Relaxed structures from a DFT study of Hf on In's site in InAs (F-43m)

They can include metastable forms, forms that only their symmetry keeps from distorting, and reference structures, such as a clean host or a free molecule. Many lattices were held, and may come from another functional.

A supercell with the defect (32 As, 1 Hf and 31 In atoms, charge +1), relaxed in r2SCAN:
64
Lattice="0 12.2627 0 -12.2627 0 0 0 0 12.2627" pbc="T T T"
In -6.133 -0.001 0.001
Hf -0.001 0 0.001
In -3.076 3.074 0.018
In -6.132 6.13 0
In -0.001 6.13 0.001
In -9.189 9.187 0.018
As -10.763 1.5 1.498
As -4.603 1.532 1.531
As -7.667 4.596 1.534
As -1.531 4.604 1.531
As -10.731 7.661 1.531
As -4.594 7.668 1.534
As -7.659 10.732 1.531
As -1.498 10.765 1.498
In -3.076 0.017 3.076
In -6.131 3.067 3.069
In -0.017 3.074 3.076
In -9.195 6.133 3.068
In -3.069 6.13 3.069
In -12.248 9.187 3.076
In -6.133 9.194 3.068
In -9.189 12.246 3.076
As -7.666 1.535 4.595
As -1.53 1.533 4.603
As -10.726 4.596 4.594
As -4.599 4.601 4.599
As -7.662 7.665 4.599
As -1.534 7.668 4.595
As -10.731 10.732 4.602
As -4.594 10.728 4.594
In -0.001 -0.001 6.132
In -9.196 3.067 6.133
In -3.069 3.067 6.131
In -6.133 6.131 6.132
In -0.001 6.13 6.132
In -9.196 9.195 6.131
In -3.069 9.194 6.135
In -6.132 12.26 6.132
As -10.731 1.532 7.659
As -4.595 1.536 7.666
As -7.663 4.601 7.662
As -1.534 4.596 7.667
As -10.727 7.668 7.667
As -4.599 7.664 7.663
As -7.667 10.728 7.667
As -1.531 10.732 7.66
In -9.188 0.016 9.188
In -12.247 3.074 9.189
In -6.134 3.067 9.195
In -9.196 6.13 9.196
In -3.068 6.132 9.196
In -6.131 9.195 9.197
In -0.017 9.187 9.189
In -3.076 12.246 9.188
As -7.659 1.533 10.731
As -10.731 4.604 10.731
As -4.594 4.596 10.726
As -7.666 7.668 10.728
As -1.53 7.661 10.731
As -4.602 10.733 10.731
As -1.498 1.5 10.763
As -10.763 10.766 10.764
In -9.189 3.074 12.247
In -3.075 9.187 12.247

A supercell with the defect (108 As, 1 Hf and 107 In atoms, charge +1), relaxed in r2SCAN:
216
Lattice="0 18.3941 0 -18.3941 0 0 0 0 18.3941" pbc="T T T"
In -12.25 0.001 -0.001
In -6.144 0 0
In -9.197 3.069 0
In -3.076 3.075 0.02
In -6.129 6.129 0.003
In 0.001 6.144 -0.001
In -15.325 9.197 0
In -9.196 9.198 -0.002
In -3.069 9.196 0.001
In -12.265 12.266 0.003
In 0 12.25 0
In -15.319 15.318 0.02
In -9.198 15.326 0.001
As -16.896 1.498 1.501
As -10.727 1.533 1.534
As -4.607 1.53 1.532
As -13.801 4.593 1.535
As -7.665 4.599 1.533
As -1.531 4.606 1.531
As -16.861 7.668 1.533
As -10.732 7.662 1.53
As -4.6 7.664 1.534
As -13.795 10.73 1.533
As -7.661 10.733 1.531
As -1.534 10.726 1.534
As -16.864 13.787 1.532
As -10.73 13.795 1.534
As -4.592 13.802 1.536
As -13.788 16.863 1.531
As -7.668 16.86 1.535
As -1.491 16.903 1.491
In -9.198 0 3.069
In -3.074 0.017 3.074
In -12.259 3.064 3.064
In -6.136 3.07 3.071
In -0.021 3.075 3.076
In -15.33 6.135 3.064
In -9.198 6.133 3.065
In -3.07 6.136 3.071
In -12.261 9.196 3.065
In -6.134 9.198 3.067
In 0 9.197 3.068
In -15.324 12.258 3.071
In -9.196 12.26 3.067
In -3.065 12.258 3.065
In -18.377 15.32 3.074
In -12.258 15.323 3.071
In -6.135 15.329 3.065
In -15.319 18.373 3.076
As -13.802 1.535 4.593
As -7.665 1.533 4.599
As -1.532 1.53 4.607
As -16.859 4.592 4.593
As -10.732 4.598 4.597
As -4.6 4.599 4.6
As -13.797 7.662 4.597
As -7.666 7.664 4.599
As -1.534 7.664 4.599
As -16.862 10.729 4.599
As -10.73 10.728 4.599
As -4.599 10.73 4.599
As -13.795 13.794 4.6
As -7.664 13.795 4.599
As -1.536 13.802 4.592
As -16.864 16.862 4.607
As -10.73 16.86 4.6
As -4.592 16.858 4.592
In -6.128 0.004 6.128
In 0 0 6.144
In -15.33 3.064 6.135
In -9.198 3.067 6.132
In -3.071 3.071 6.137
In -12.263 6.132 6.131
In -6.133 6.133 6.133
In -0.003 6.129 6.128
In -15.327 9.197 6.132
In -9.198 9.197 6.133
In -3.067 9.198 6.134
In -18.391 12.266 6.128
In -12.261 12.261 6.133
In -6.133 12.262 6.132
In -15.324 15.323 6.137
In -9.196 15.328 6.134
In -3.065 15.329 6.135
In -12.265 18.391 6.128
As -16.861 1.533 7.668
As -10.733 1.532 7.661
As -4.599 1.533 7.665
As -13.797 4.598 7.663
As -7.665 4.598 7.665
As -1.533 4.599 7.665
As -16.862 7.661 7.661
As -10.731 7.663 7.664
As -4.599 7.664 7.666
As -13.796 10.729 7.665
As -7.665 10.729 7.665
As -1.531 10.733 7.661
As -16.862 13.795 7.665
As -10.73 13.795 7.666
As -4.599 13.795 7.664
As -13.796 16.861 7.665
As -7.661 16.863 7.661
As -1.535 16.86 7.668
In -15.325 0 9.197
In -9.196 0.002 9.196
In -3.069 0 9.197
In -12.261 3.067 9.196
In -6.132 3.067 9.198
In 0 3.069 9.197
In -15.327 6.133 9.196
In -9.197 6.133 9.197
In -3.065 6.133 9.198
In -12.261 9.198 9.197
In -6.133 9.197 9.197
In 0.002 9.198 9.196
In -15.327 12.262 9.198
In -9.198 12.262 9.198
In -3.067 12.26 9.196
In -12.261 15.329 9.198
In -6.133 15.328 9.196
In -0.001 15.326 9.198
As -13.795 1.533 10.729
As -7.661 1.532 10.733
As -1.534 1.534 10.726
As -16.861 4.599 10.729
As -10.729 4.599 10.729
As -4.597 4.598 10.732
As -13.796 7.665 10.729
As -7.664 7.663 10.731
As -1.53 7.662 10.732
As -16.862 10.733 10.733
As -10.731 10.73 10.731
As -4.599 10.728 10.73
As -13.797 13.797 10.732
As -7.666 13.796 10.73
As -1.534 13.794 10.73
As -16.861 16.86 10.726
As -10.732 16.864 10.732
As -4.599 16.861 10.73
In -12.265 0.004 12.265
In 0.001 0.001 12.25
In -15.323 3.071 12.258
In -9.196 3.067 12.261
In -3.064 3.064 12.26
In -18.39 6.129 12.265
In -12.26 6.134 12.26
In -6.131 6.132 12.263
In -15.327 9.198 12.261
In -9.197 9.198 12.261
In -3.065 9.196 12.261
In -12.263 12.264 12.263
In -6.133 12.261 12.261
In -0.003 12.265 12.265
In -15.331 15.331 12.26
In -9.198 15.329 12.261
In -3.07 15.324 12.258
In -6.128 18.391 12.265
As -16.862 1.532 13.788
As -10.729 1.533 13.796
As -4.593 1.535 13.802
As -13.794 4.6 13.794
As -7.663 4.598 13.796
As -1.535 4.593 13.801
As -16.861 7.665 13.795
As -10.729 7.665 13.795
As -4.597 7.662 13.797
As -13.796 10.732 13.797
As -7.665 10.73 13.796
As -1.533 10.729 13.796
As -16.859 13.801 13.802
As -10.732 13.797 13.797
As -4.599 13.795 13.795
As -13.801 16.859 13.801
As -7.665 16.861 13.796
As -1.53 16.864 13.788
In -15.318 0.018 15.318
In -9.197 0 15.326
In -18.376 3.076 15.318
In -12.257 3.071 15.323
In -6.135 3.064 15.33
In -15.323 6.137 15.323
In -9.196 6.133 15.327
In -3.064 6.135 15.33
In -12.261 9.198 15.327
In -6.132 9.197 15.327
In 0 9.197 15.326
In -15.33 12.259 15.33
In -9.197 12.262 15.327
In -3.071 12.258 15.324
In -12.259 15.331 15.33
In -6.136 15.323 15.324
In -0.02 15.318 15.319
In -3.076 18.374 15.319
As -13.788 1.532 16.862
As -7.668 1.533 16.861
As -1.5 1.498 16.896
As -16.862 4.606 16.862
As -10.729 4.599 16.861
As -4.593 4.592 16.859
As -13.795 7.665 16.861
As -7.661 7.661 16.862
As -1.534 7.668 16.861
As -16.861 10.726 16.861
As -10.733 10.733 16.862
As -4.599 10.729 16.862
As -13.802 13.801 16.859
As -7.665 13.795 16.862
As -1.532 13.787 16.864
As -16.896 16.894 16.896
As -10.727 16.86 16.861
As -4.607 16.862 16.864
Hf -18.389 0.005 18.389
In -15.318 3.076 18.377
In -12.265 6.129 18.39
In -6.128 12.266 18.391
In -3.074 15.32 18.377

A supercell with the defect (32 As, 1 Hf and 31 In atoms, charge +1), relaxed in HSE06 with r2SCAN's correction to the forces for the k-mesh:
64
Lattice="0 12.2189 0 -12.2189 0 0 0 0 12.2189" pbc="T T T"
In -6.111 -0.001 0.001
Hf -0.001 0 0.002
In -3.068 3.065 0.02
In -6.109 6.108 0
In -0.001 6.108 0.001
In -9.154 9.152 0.021
As -10.717 1.502 1.5
As -4.588 1.527 1.526
As -7.639 4.58 1.528
As -1.526 4.587 1.526
As -10.693 7.631 1.527
As -4.578 7.64 1.528
As -7.631 10.693 1.526
As -1.501 10.718 1.501
In -3.067 0.019 3.067
In -6.11 3.057 3.058
In -0.02 3.066 3.067
In -9.161 6.11 3.058
In -3.058 6.108 3.058
In -12.201 9.151 3.068
In -6.11 9.161 3.057
In -9.154 12.198 3.067
As -7.639 1.53 4.578
As -1.525 1.527 4.587
As -10.688 4.58 4.578
As -4.583 4.584 4.582
As -7.635 7.638 4.583
As -1.529 7.64 4.58
As -10.693 10.693 4.587
As -4.578 10.69 4.578
In -6.109 -0.001 6.109
In -0.001 -0.001 6.111
In -9.162 3.057 6.11
In -3.058 3.057 6.109
In -6.11 6.11 6.11
In 0 6.108 6.11
In -9.162 9.162 6.111
In -3.058 9.161 6.112
As -10.692 1.527 7.63
As -4.579 1.53 7.639
As -7.636 4.585 7.635
As -1.528 4.579 7.639
As -10.69 7.641 7.639
As -4.583 7.637 7.637
As -7.639 10.692 7.639
As -1.526 10.693 7.631
In -9.153 0.02 9.153
In -12.2 3.066 9.153
In -6.111 3.058 9.161
In -9.162 6.11 9.162
In -3.057 6.109 9.162
In -6.111 9.162 9.163
In -0.02 9.152 9.154
In -3.067 12.199 9.153
As -7.63 1.528 10.692
As -1.5 1.501 10.718
As -10.691 4.588 10.692
As -4.578 4.58 10.688
As -7.639 7.641 10.69
As -1.525 7.631 10.692
As -10.718 10.721 10.719
As -4.587 10.693 10.693
In -9.153 3.066 12.2
In -3.067 9.152 12.2

A supercell with the defect (32 As, 1 Hf and 31 In atoms, charge +1), relaxed in PBEsol with r2SCAN's correction to the forces for the k-mesh:
64
Lattice="0 12.2452 0 -12.2452 0 0 0 0 12.2452" pbc="T T T"
Hf -12.243 0.004 -0.001
In -3.07 3.067 0.017
In -6.121 6.123 0.003
In -0.001 6.121 0
In -9.179 9.176 0.019
As -10.749 1.496 1.497
As -4.597 1.527 1.528
As -7.655 4.589 1.532
As -1.529 4.597 1.528
As -10.718 7.649 1.529
As -4.586 7.658 1.534
As -7.647 10.717 1.527
As -1.489 10.756 1.489
In -3.069 0.015 3.069
In -6.122 3.061 3.063
In -0.017 3.069 3.069
In -9.182 6.124 3.063
In -3.064 6.118 3.066
In -12.233 9.175 3.07
In -6.125 9.182 3.065
In -9.177 12.227 3.069
As -7.656 1.532 4.588
As -1.529 1.53 4.595
As -10.711 4.59 4.587
As -4.594 4.592 4.593
As -7.653 7.653 4.593
As -1.533 7.656 4.59
As -10.717 10.716 4.595
As -4.587 10.712 4.588
In -6.121 0 6.123
In 0 0 6.122
In -9.183 3.062 6.123
In -3.063 3.062 6.122
In -12.244 6.123 6.124
In -6.124 6.123 6.123
In -9.184 9.184 6.122
In -3.066 9.179 6.128
As -10.716 1.53 7.648
As -1.528 10.717 7.647
As -4.588 1.534 7.657
As -7.654 4.595 7.651
As -1.531 4.59 7.655
As -10.711 7.659 7.657
As -4.595 7.651 7.655
As -7.655 10.714 7.656
In -9.176 0.015 9.176
In -12.231 3.068 9.177
In -6.125 3.065 9.181
In -9.183 6.122 9.184
In -3.062 6.123 9.184
In -6.124 9.182 9.185
In -0.017 9.178 9.178
In -3.069 12.228 9.177
As -7.648 1.531 10.714
As -1.496 1.495 10.749
As -10.716 4.596 10.716
As -4.588 4.59 10.712
As -7.657 7.657 10.715
As -1.528 7.65 10.716
As -4.595 10.716 10.716
As -10.75 10.752 10.751
In -6.124 -0.001 12.242
In -9.177 3.068 12.231
In -3.068 9.176 12.231
